Relaxed structures: TiCo2Al

Superlattices of TiCo2Al and WCo2Al were built with (001) interfaces. Each has n planes of Ti and then n of W, and n was varied. Each stands free: its atoms and lattice relaxed, so the two kinds of layer share one in-plane lattice. The two pure crystals are given unstrained, in the same structure.

TiWCo4Al2 (P4/mmm), 2 + 2 superlattice, spin-polarized, relaxed in PBE (VASP):
{"group": "P4/mmm", "cell": {"a": 4.162, "c": 11.714}, "sites": [["Al", "2h", 0.5, 0.5, 0.1256], ["Al", "2h", 0.5, 0.5, 0.3759], ["Co", "2e", 0, 0.5, 0.5], ["Co", "2f", 0, 0.5, 0], ["Co", "4i", 0, 0.5, 0.2472], ["Ti", "2g", 0, 0, 0.3772], ["W", "2g", 0, 0, 0.1262]]}

WCo2Al (P4/mmm), unstable to distortion according to a learned potential, relaxed in PBE (VASP):
{"group": "P4/mmm", "cell": {"a": 4.314, "c": 2.722}, "sites": [["Al", "1c", 0.5, 0.5, 0], ["Co", "2e", 0, 0.5, 0.5], ["W", "1a", 0, 0, 0]]}
